Relaxed structures: CdGa2Se4

The amount of Si in strained CdGa2Se4 was varied, by putting it in place of one Ga atom (site 1 of 2) in cells of 35 and 14 atoms. In each cell the atoms and the lattice normal to the strained plane relaxed.

CdGa2Se4 (I-4), under -0.5% of biaxial strain in the (001) plane, relaxed in PBE (GPAW):
{"group": "I-4", "cell": {"a": 5.839, "c": 11.059}, "sites": [["Cd", "2a", 0, 0, 0], ["Ga", "2b", 0, 0, 0.5], ["Ga", "2d", 0, 0.5, 0.75], ["Se", "8g", 0.2266, 0.2411, 0.3621]]}

CdGa2Se4 (I-4), under -0.5% of biaxial strain in the (001) plane, relaxed in rev-vdW-DF2 (CP2K):
{"group": "I-4", "cell": {"a": 5.839, "c": 10.851}, "sites": [["Cd", "2a", 0, 0, 0], ["Ga", "2b", 0, 0, 0.5], ["Ga", "2d", 0, 0.5, 0.75], ["Se", "8g", 0.2222, 0.2443, 0.3595]]}

Si substituting for Ga (site 1 of 2) in CdGa2Se4 (I-4), under -0.5% of biaxial strain in the (001) plane, 10% Si, relaxed in PBE (GPAW):
{"group": "I-4", "cell": {"a": 13.057, "c": 11.111}, "sites": [["Cd", "2b", 0, 0, 0.5], ["Cd", "8g", 0.1029, 0.2998, 0.0007], ["Ga", "2a", 0, 0, 0], ["Ga", "8g", 0.0965, 0.2974, 0.4982], ["Ga", "8g", 0.0989, 0.7986, 0.7505], ["Se", "8g", 0.0393, 0.6474, 0.6374], ["Se", "8g", 0.0484, 0.1591, 0.359], ["Se", "8g", 0.0513, 0.1403, 0.864], ["Se", "8g", 0.0573, 0.643, 0.1436], ["Se", "8g", 0.2373, 0.2506, 0.6365], ["Si", "2c", 0, 0.5, 0.25]]}

Si substituting for Ga (site 1 of 2) in CdGa2Se4 (I-4), under -0.5% of biaxial strain in the (001) plane, 10% Si, relaxed in rev-vdW-DF2 (CP2K):
{"group": "I-4", "cell": {"a": 13.057, "c": 10.904}, "sites": [["Cd", "2b", 0, 0, 0.5], ["Cd", "8g", 0.1032, 0.299, 0.0009], ["Ga", "2a", 0, 0, 0], ["Ga", "8g", 0.0961, 0.2986, 0.4984], ["Ga", "8g", 0.0992, 0.798, 0.75], ["Se", "8g", 0.0385, 0.6443, 0.6399], ["Se", "8g", 0.0468, 0.1606, 0.3567], ["Se", "8g", 0.0531, 0.1391, 0.8609], ["Se", "8g", 0.058, 0.6454, 0.1463], ["Se", "8g", 0.2355, 0.2484, 0.6393], ["Si", "2c", 0, 0.5, 0.25]]}

Si substituting for Ga (site 1 of 2) in CdGa2Se4 (I-4), under -0.5% of biaxial strain in the (001) plane, 25% Si, relaxed in PBE (GPAW):
14
Lattice="-2.9197 -2.9197 -5.592 -2.9197 -2.9197 5.592 -5.8394 5.8394 0" pbc="T T T"
Se -4.408 -1.339 -4.05
Se -7.181 1.429 -3.995
Si -5.839 2.92 -2.776
Se -7.439 -1.493 -1.594
Se -10.079 1.493 -1.594
Se -4.373 1.57 -1.548
Se -7.306 4.27 -1.548
Cd -5.798 -5.78 0.002
Ga -8.716 -2.897 0
Ga -2.962 -2.942 0
Cd -5.881 -0.059 0.002
Se -4.351 -1.58 1.542
Se -7.418 1.491 1.597
Ga -2.92 0 2.778
